Relaxed structures: InGaAl2N4

One point defect at a time was put into InGaAl2N4: N vacancy (next to 3 Al and 1 Ga); Al vacancy (site 2 of 2); In-on-Ga antisite. The perfect cell has 32 atoms. Its lattice was held, and the atoms relaxed.

A neutral N vacancy (next to 3 Al and 1 Ga) in InGaAl2N4 (Pm), 32-atom cell, relaxed in r2SCAN (VASP):
31
Lattice="-5.2523 0 -5.6093 5.265 0 -5.6213 5.2587 -6.4396 -0.006" pbc="T T T"
In 5.259 -6.436 -10.33
N 3.093 -3.207 -10.28
Al 2.624 -4.83 -9.316
Al 2.623 -1.588 -9.322
N 0.776 -1.596 -9.23
N 3.311 -4.83 -7.493
Ga 5.31 -4.83 -7.493
N -1.963 -1.603 -7.482
Ga 0.036 -1.612 -7.488
N 3.296 -1.617 -7.488
N 6.027 -6.435 -6.671
N 0.764 -3.217 -6.679
N 6.027 -3.224 -6.671
Al 2.652 -6.425 -6.608
Al 2.652 -3.234 -6.608
Al 2.629 -0.105 -6.514
In 5.266 -6.436 -4.684
In -0.006 -3.223 -4.709
N 3.099 -3.212 -4.719
In 5.266 -3.223 -4.684
N -2.159 -0.008 -4.713
N 3.087 -0.013 -4.665
Al 2.603 -4.83 -3.847
Al 2.617 -1.632 -3.706
N 0.785 -4.83 -3.616
N 6.025 -4.83 -3.592
N 0.77 -1.624 -3.614
Ga 5.182 -4.83 -1.86
Ga 0.029 -1.608 -1.873
N 0.758 -0.003 -1.064
Al 2.623 -3.115 -0.899

A neutral N vacancy (next to 3 Al and 1 Ga) in InGaAl2N4 (Pm), 32-atom cell, relaxed in PBEsol (VASP):
31
Lattice="-5.2457 0 -5.609 5.2601 0 -5.6225 5.2529 -6.438 -0.0067" pbc="T T T"
In 5.259 -6.434 -10.326
N 3.098 -3.21 -10.284
Al 2.626 -4.829 -9.319
Al 2.628 -1.59 -9.324
N 0.773 -1.599 -9.228
N 3.309 -4.829 -7.493
Ga 5.297 -4.829 -7.492
N -1.956 -1.601 -7.482
Ga 0.033 -1.611 -7.487
N 3.297 -1.618 -7.489
N 6.016 -6.433 -6.676
N 0.75 -3.22 -6.68
N 6.016 -3.224 -6.676
Al 2.648 -6.423 -6.607
Al 2.648 -3.234 -6.607
Al 2.634 -0.095 -6.523
In 5.262 -6.436 -4.691
In -0.002 -3.223 -4.704
N 3.1 -3.211 -4.717
In 5.262 -3.221 -4.691
N -2.153 -0.008 -4.711
N 3.091 -0.009 -4.669
Al 2.613 -4.829 -3.831
Al 2.621 -1.629 -3.708
N 0.784 -4.829 -3.607
N 6.01 -4.829 -3.595
N 0.765 -1.62 -3.612
Ga 5.175 -4.829 -1.866
Ga 0.026 -1.608 -1.872
N 5.996 -6.437 -1.071
Al 2.627 -3.124 -0.908

A neutral Al vacancy (site 2 of 2) in InGaAl2N4 (Pm), 32-atom cell, spin-polarized, relaxed in r2SCAN (VASP):
31
Lattice="-5.2523 0 -5.6093 5.265 0 -5.6213 5.2587 -6.4396 -0.006" pbc="T T T"
N 3.127 -3.23 -10.284
In 0.055 -0.03 -10.33
Al 2.657 -4.83 -9.34
Al 2.614 -1.65 -9.319
N 0.773 -1.633 -9.22
N 3.286 -4.83 -7.494
N -1.976 -1.627 -7.507
Ga 0.01 -1.601 -7.49
N 3.283 -1.593 -7.513
Ga 5.307 -4.83 -7.447
N 0.753 -3.212 -6.694
Al 2.634 -3.209 -6.657
Al -2.624 -0.011 -6.651
N 6.005 -3.209 -6.646
N 0.746 -0.011 -6.64
Al 2.632 -0.04 -6.542
N 3.141 -2.939 -4.871
N -2.118 -0.28 -4.865
In 5.211 -6.419 -4.671
N 8.379 -6.43 -4.675
In 0.049 -3.19 -4.715
In 5.211 -3.241 -4.671
Al 2.608 -1.57 -3.703
N 0.612 -4.83 -3.61
N 6.03 -4.83 -3.614
N 0.766 -1.587 -3.605
Ga 5.283 -4.83 -1.868
Ga 0.004 -1.619 -1.875
N 3.365 -4.83 -1.534
N 0.747 -0.008 -1.079
Al 2.625 -3.18 -0.927

A neutral Al vacancy (site 2 of 2) in InGaAl2N4 (Pm), 32-atom cell, spin-polarized, relaxed in PBEsol (VASP):
31
Lattice="-5.2457 0 -5.609 5.2601 0 -5.6225 5.2529 -6.438 -0.0067" pbc="T T T"
N 3.132 -3.231 -10.285
In 0.062 -0.024 -10.33
Al 2.664 -4.829 -9.336
Al 2.62 -1.644 -9.323
N 0.768 -1.635 -9.219
N 3.288 -4.829 -7.493
Ga 5.303 -4.829 -7.451
N -1.966 -1.629 -7.508
Ga 0.009 -1.601 -7.487
N 3.286 -1.59 -7.515
N 0.747 -3.213 -6.697
Al 2.636 -3.206 -6.654
N 5.994 -3.208 -6.647
Al -2.617 -0.013 -6.647
N 0.741 -0.011 -6.64
Al 2.637 -0.03 -6.549
N 3.138 -2.941 -4.871
N -2.115 -0.278 -4.865
In 5.193 -6.418 -4.675
N 8.378 -6.426 -4.676
In 0.055 -3.195 -4.714
In 5.193 -3.239 -4.675
Al 2.613 -1.575 -3.707
N 0.621 -4.829 -3.605
N 6.018 -4.829 -3.614
N 0.761 -1.584 -3.603
Ga 5.255 -4.829 -1.866
Ga 0.002 -1.618 -1.871
N 3.36 -4.829 -1.546
N 0.739 -0.006 -1.081
Al 2.63 -3.189 -0.933

A neutral In-on-Ga antisite in InGaAl2N4 (Pm), 32-atom cell, relaxed in r2SCAN (VASP):
32
Lattice="-5.2523 0 -5.6093 5.265 0 -5.6213 5.2587 -6.4396 -0.006" pbc="T T T"
N 3.114 -3.223 -10.292
In 0.004 -0.014 -10.327
Al 2.596 -4.83 -9.34
Al 2.638 -1.611 -9.325
N 0.791 -1.59 -9.214
N 3.135 -4.83 -7.483
In 5.272 -4.83 -7.474
N -1.962 -1.597 -7.483
Ga 0.023 -1.628 -7.488
N 3.297 -1.623 -7.489
N 0.724 -3.229 -6.683
Al 2.607 -3.21 -6.583
N 6.073 -3.09 -6.602
N 0.815 -0.129 -6.596
Al -2.652 -0.01 -6.577
Al 2.678 -0.023 -6.57
N 8.366 -6.436 -4.683
In -0.002 -3.206 -4.712
N 3.109 -3.205 -4.704
In 5.256 -3.188 -4.676
N -2.149 -0.015 -4.698
In -0.003 -0.031 -4.67
N 0.831 -4.83 -3.746
Al 2.658 -4.83 -3.745
Al 2.631 -1.609 -3.71
N 5.998 -4.83 -3.642
N 0.784 -1.63 -3.599
N 3.263 -4.83 -1.873
Ga 5.267 -4.83 -1.888
Ga 0.016 -1.592 -1.872
N 5.976 -6.431 -1.073
Al 2.672 -3.197 -0.955

A neutral In-on-Ga antisite in InGaAl2N4 (Pm), 32-atom cell, relaxed in PBEsol (VASP):
32
Lattice="-5.2457 0 -5.609 5.2601 0 -5.6225 5.2529 -6.438 -0.0067" pbc="T T T"
N 3.114 -3.223 -10.295
In 0.006 -0.014 -10.329
Al 2.599 -4.829 -9.342
Al 2.64 -1.611 -9.326
N 0.786 -1.589 -9.213
N 3.134 -4.829 -7.484
In 5.265 -4.829 -7.475
N -1.955 -1.596 -7.483
Ga 0.02 -1.627 -7.488
N 3.298 -1.623 -7.49
N 0.717 -3.227 -6.684
Al 2.607 -3.208 -6.583
N 6.062 -3.089 -6.604
N 0.81 -0.13 -6.597
Al -2.646 -0.011 -6.576
Al 2.68 -0.022 -6.572
N 8.36 -6.434 -4.686
In -0.002 -3.205 -4.713
N 3.109 -3.204 -4.705
In 5.251 -3.188 -4.678
N -2.144 -0.015 -4.699
In -0.002 -0.031 -4.672
N 0.826 -4.829 -3.746
Al 2.662 -4.829 -3.744
Al 2.633 -1.608 -3.711
N 5.986 -4.829 -3.641
N 0.778 -1.63 -3.598
N 3.265 -4.829 -1.873
Ga 5.26 -4.829 -1.887
Ga 0.013 -1.592 -1.872
N 5.963 -6.43 -1.075
Al 2.673 -3.197 -0.956
